Cs3NiF6 (P-1)

The starting structure is that of Cs3VF6 (Fm-3m), with V replaced by Ni.

VASP relaxed the atoms and the lattice in PBE+U, with PBE PAW potentials (F, Ni_pv, Cs_sv), a 520 eV cutoff, Gaussian smearing of 0.05 eV, U = 6.2 eV on Ni d and 4×4×4 k-points along the computed cell's own vectors. r2SCAN was run once at that geometry, with no U, from the same starting spins. The spins are collinear and spin–orbit coupling is left out, so no moment has an orbital part. An atom's moment is the part within a sphere round it, so the atoms' moments needn't add up to the cell's. In a test, such moments on V to Ni lay typically 0.2 to 0.4 μB from measured ordered moments. In a test, a search of spin orders like the one below ended with antiparallel spins for three in four known antiferromagnets, and with parallel ones for seven in eight ferromagnets.

Computing times, on virtual CPUs of a shared server
Method | k-points | Work | Runs | Total CPU time
PBE+U (VASP) | 4×4×4 | 1 cell of 10 atoms, relaxed | 50 | 24 h
r2SCAN (VASP) | 4×4×4 | 1 cell of 10 atoms, fixed geometry | 1 | 1.7 h
A total includes any relaxation, mostly from another method's geometry, and further runs for band edges, spin states, other properties or references, whose cells and meshes can differ.

The PBE+U formation energy is against the pure elements, each relaxed by the same method but with no U on Ni. It includes the fitted corrections of Wang et al. (2021) that the Materials Project uses: −0.462 eV for each F and −2.541 eV for each Ni. In a test on known compounds, such values lay typically 0.05 eV per atom from measured enthalpies, and over 0.18 in one case of ten. It doesn't show whether the crystal is stable against other compounds.

Property | Method and value
Net spin moment of the 10-atom cell | PBE+U gives 3.00 μB, r2SCAN gives 3.00 μB
Formation energy | PBE+U gives −2.635 eV/atom
Volume | PBE+U gives 21.47 Å³ per atom

In PBE+U the state given has parallel spins, and a gap at the computed k-points. Its spins started with sizes of 3 μB on Ni. The crystal was first relaxed from a start with parallel spins, and two other patterns of signs were then tried at that geometry. The first state was taken further. The nearest other had antiparallel spins that cancel, and lay within 1 meV per atom of Ni of it, above or below. So small a difference leaves the true order open. While the symmetry was kept, the lowest of these states had partly filled d levels and no gap. So it was relaxed again with no symmetry, which lets the d orbitals fill otherwise. That lowered it by 39 meV per atom, and gave the structure and values here. The orders weren't compared again. Any distortions of under 0.02 Å were then averaged out. The crystal started in the space group Fm-3m and ended in P-1. That change may belong to this one state at 0 K, and need not be seen in a sample.

The crystal is triclinic (P-1). Its 10-atom cell in JSON:
{"lattice_angstrom": [[0.157, 4.7783, 4.7851], [4.8305, 0.1047, 4.8374], [4.8291, 4.8293, 0.106]], "species": ["F", "F", "F", "F", "F", "F", "Ni", "Cs", "Cs", "Cs"], "fractional": [[0.7591, 0.2425, 0.161], [0.2341, 0.7601, 0.8396], [0.1965, 0.8657, 0.1949], [0.7967, 0.1368, 0.8057], [0.1775, 0.2216, 0.7517], [0.8157, 0.781, 0.249], [0.9966, 0.0013, 0.0003], [0.2562, 0.2498, 0.2537], [0.737, 0.7527, 0.747], [0.4966, 0.5013, 0.5003]]}

Spin moments in μB, in the same order of atoms:
PBE+U: 0.10 0.10 0.10 0.10 0.10 0.10 2.33 0.00 0.00 0.01
r2SCAN: 0.12 0.12 0.12 0.12 0.12 0.12 2.21 0.00 0.00 0.01